Relaxed structures: ZnAl2

In ZnAl2, one Al atom in 18 was replaced by Ga or Ge. All runs used one cell of 27 atoms, in which the atoms and the lattice relaxed.

ZnAl2 (Immm), relaxed in PBEsol (VASP):
{"group": "Immm", "cell": {"a": 2.815, "b": 3.953, "c": 8.469}, "sites": [["Al", "4i", 0, 0, 0.1651], ["Zn", "2c", 0, 0, 0.5]]}

Ga substituting for Al in ZnAl2 (Immm), 1 in 18, relaxed in PBEsol (VASP):
{"group": "Imm2", "cell": {"a": 8.45, "b": 11.864, "c": 8.462}, "sites": [["Al", "2b", 0, 0.5, 0.5055], ["Al", "4c", 0.1665, 0, 0.0016], ["Al", "4c", 0.1665, 0, 0.3311], ["Al", "4d", 0, 0.1662, 0.5012], ["Al", "4d", 0, 0.1668, 0.831], ["Al", "8e", 0.166, 0.334, 0.001], ["Al", "8e", 0.1664, 0.3331, 0.3323], ["Ga", "2b", 0, 0.5, 0.8324], ["Zn", "2b", 0, 0.5, 0.173], ["Zn", "4c", 0.1674, 0, 0.6668], ["Zn", "4d", 0, 0.1669, 0.1665], ["Zn", "8e", 0.169, 0.3314, 0.6648]]}

Ge substituting for Al in ZnAl2 (Immm), 1 in 18, relaxed in PBEsol (VASP):
{"group": "Imm2", "cell": {"a": 8.466, "b": 11.881, "c": 8.457}, "sites": [["Al", "2b", 0, 0.5, 0.5088], ["Al", "4c", 0.1663, 0, 0.3314], ["Al", "4c", 0.1665, 0, 0.0021], ["Al", "4d", 0, 0.1659, 0.5005], ["Al", "4d", 0, 0.1675, 0.8306], ["Al", "8e", 0.1656, 0.3347, 0.0004], ["Al", "8e", 0.1665, 0.3331, 0.3324], ["Ge", "2b", 0, 0.5, 0.8341], ["Zn", "2b", 0, 0.5, 0.1789], ["Zn", "4c", 0.1678, 0, 0.6675], ["Zn", "4d", 0, 0.1673, 0.1663], ["Zn", "8e", 0.1711, 0.3297, 0.6625]]}
